Relaxed structures: ScAlN2

Biaxial strain was applied to ScAlN2 in the (010) plane. Positive strain is tensile. Indices refer to the conventional cell of the ordered crystal (Cm). On the hexagonal axes of the simpler crystal in which Al and Sc aren't told apart, (010) is of the type {11-20}. The atoms and the rest of the lattice relaxed, so that the only stress is the imposed one.

ScAlN2 (Cm), -0.5% biaxial strain in the (010) plane, relaxed in r2SCAN (VASP):
{"group": "Cm", "cell": {"a": 17.447, "b": 3.33, "c": 5.034, "beta": 90.12}, "sites": [["Al", "2a", 0.0571, 0.5, 0.502], ["Al", "2a", 0.2179, 0, 0.5018], ["Al", "2a", 0.4477, 0, 0.0033], ["N", "2a", 0.0471, 0.5, 0.1318], ["N", "2a", 0.1107, 0, 0.5883], ["N", "2a", 0.2196, 0, 0.128], ["N", "2a", 0.2703, 0.5, 0.5915], ["N", "2a", 0.397, 0.5, 0.0903], ["N", "2a", 0.4554, 0, 0.629], ["Sc", "2a", 0.1064, 0, 0.017], ["Sc", "2a", 0.2778, 0.5, 0.0176], ["Sc", "2a", 0.393, 0.5, 0.5193]]}

ScAlN2 (Cm), -0.5% biaxial strain in the (010) plane, relaxed in PBE (VASP):
{"group": "Cm", "cell": {"a": 17.519, "b": 3.345, "c": 5.068, "beta": 90.11}, "sites": [["Al", "2a", 0.0525, 0.5, 0.9965], ["Al", "2a", 0.2819, 0.5, 0.4979], ["Al", "2a", 0.4429, 0, 0.4979], ["N", "2a", 0.0451, 0.5, 0.3716], ["N", "2a", 0.1035, 0, 0.9077], ["N", "2a", 0.2293, 0, 0.4071], ["N", "2a", 0.2802, 0.5, 0.8724], ["N", "2a", 0.3893, 0.5, 0.4099], ["N", "2a", 0.4525, 0, 0.869], ["Sc", "2a", 0.1072, 0, 0.4822], ["Sc", "2a", 0.2223, 0, 0.9837], ["Sc", "2a", 0.3933, 0.5, 0.9839]]}

ScAlN2 (Cm), -1% biaxial strain in the (010) plane, relaxed in r2SCAN (VASP):
{"group": "Cm", "cell": {"a": 17.359, "b": 3.345, "c": 5.008, "beta": 90.12}, "sites": [["Al", "2a", 0.0525, 0.5, 0.9962], ["Al", "2a", 0.2819, 0.5, 0.4976], ["Al", "2a", 0.4427, 0, 0.4973], ["N", "2a", 0.0448, 0.5, 0.3716], ["N", "2a", 0.1028, 0, 0.9106], ["N", "2a", 0.2299, 0, 0.4096], ["N", "2a", 0.2801, 0.5, 0.8729], ["N", "2a", 0.3895, 0.5, 0.4122], ["N", "2a", 0.4526, 0, 0.8687], ["Sc", "2a", 0.1069, 0, 0.4797], ["Sc", "2a", 0.2224, 0, 0.9814], ["Sc", "2a", 0.3938, 0.5, 0.9821]]}

ScAlN2 (Cm), -1% biaxial strain in the (010) plane, relaxed in PBE (VASP):
{"group": "Cm", "cell": {"a": 17.431, "b": 3.361, "c": 5.043, "beta": 90.11}, "sites": [["Al", "2a", 0.0572, 0.5, 0.5028], ["Al", "2a", 0.2182, 0, 0.5026], ["Al", "2a", 0.4473, 0, 0.004], ["N", "2a", 0.0478, 0.5, 0.1305], ["N", "2a", 0.1105, 0, 0.5895], ["N", "2a", 0.22, 0, 0.1267], ["N", "2a", 0.2705, 0.5, 0.5918], ["N", "2a", 0.3967, 0.5, 0.0913], ["N", "2a", 0.4546, 0, 0.6278], ["Sc", "2a", 0.1065, 0, 0.017], ["Sc", "2a", 0.2775, 0.5, 0.0173], ["Sc", "2a", 0.3929, 0.5, 0.5188]]}

ScAlN2 (Cm), -1.5% biaxial strain in the (010) plane, relaxed in r2SCAN (VASP):
12
Lattice="0 -0.0004 3.362 -4.9831 0.0003 0 0.0177 -8.6356 -1.6807" pbc="T T T"
N -4.316 -7.813 0
Al -2.459 -7.644 0
N -2.038 -3.974 0.001
Sc -4.877 -3.844 0.001
N -4.539 -1.77 0
Sc -2.381 -1.843 -0.001
Sc -4.875 -6.805 1.682
N -2.043 -6.731 1.681
Al -2.467 -4.867 1.682
N -4.345 -4.834 1.682
Al -4.96 -0.91 1.681
N -1.854 -0.779 1.68

ScAlN2 (Cm), -1.5% biaxial strain in the (010) plane, relaxed in PBE (VASP):
{"group": "Cm", "cell": {"a": 17.343, "b": 3.377, "c": 5.017, "beta": 90.11}, "sites": [["Al", "2a", 0.0574, 0.5, 0.5035], ["Al", "2a", 0.2184, 0, 0.5032], ["Al", "2a", 0.4471, 0, 0.0045], ["N", "2a", 0.048, 0.5, 0.1299], ["N", "2a", 0.1103, 0, 0.5889], ["N", "2a", 0.2203, 0, 0.1258], ["N", "2a", 0.2704, 0.5, 0.5908], ["N", "2a", 0.397, 0.5, 0.0903], ["N", "2a", 0.4544, 0, 0.6271], ["Sc", "2a", 0.1063, 0, 0.0179], ["Sc", "2a", 0.2773, 0.5, 0.0182], ["Sc", "2a", 0.3931, 0.5, 0.5198]]}

ScAlN2 (Cm), -1.5% biaxial strain in the (010) plane, other dimensions held, relaxed in r2SCAN (VASP):
{"group": "Cm", "cell": {"a": 17.272, "b": 3.314, "c": 4.983, "beta": 90.12}, "sites": [["Al", "2a", 0.0526, 0.5, 0.996], ["Al", "2a", 0.2819, 0.5, 0.4972], ["Al", "2a", 0.4426, 0, 0.497], ["N", "2a", 0.0446, 0.5, 0.3715], ["N", "2a", 0.1029, 0, 0.9107], ["N", "2a", 0.2298, 0, 0.4098], ["N", "2a", 0.2803, 0.5, 0.8729], ["N", "2a", 0.3894, 0.5, 0.4123], ["N", "2a", 0.4529, 0, 0.8684], ["Sc", "2a", 0.107, 0, 0.4798], ["Sc", "2a", 0.2223, 0, 0.9818], ["Sc", "2a", 0.3938, 0.5, 0.9825]]}

ScAlN2 (Cm), -1.5% biaxial strain in the (010) plane, other dimensions held, relaxed in PBE (VASP):
{"group": "Cm", "cell": {"a": 17.343, "b": 3.33, "c": 5.017, "beta": 90.11}, "sites": [["Al", "2a", 0.0573, 0.5, 0.5031], ["Al", "2a", 0.2183, 0, 0.503], ["Al", "2a", 0.4472, 0, 0.0042], ["N", "2a", 0.0476, 0.5, 0.1308], ["N", "2a", 0.1107, 0, 0.5894], ["N", "2a", 0.2199, 0, 0.1267], ["N", "2a", 0.2706, 0.5, 0.5915], ["N", "2a", 0.3967, 0.5, 0.0912], ["N", "2a", 0.4548, 0, 0.6278], ["Sc", "2a", 0.1065, 0, 0.0166], ["Sc", "2a", 0.2776, 0.5, 0.0169], ["Sc", "2a", 0.3928, 0.5, 0.5186]]}
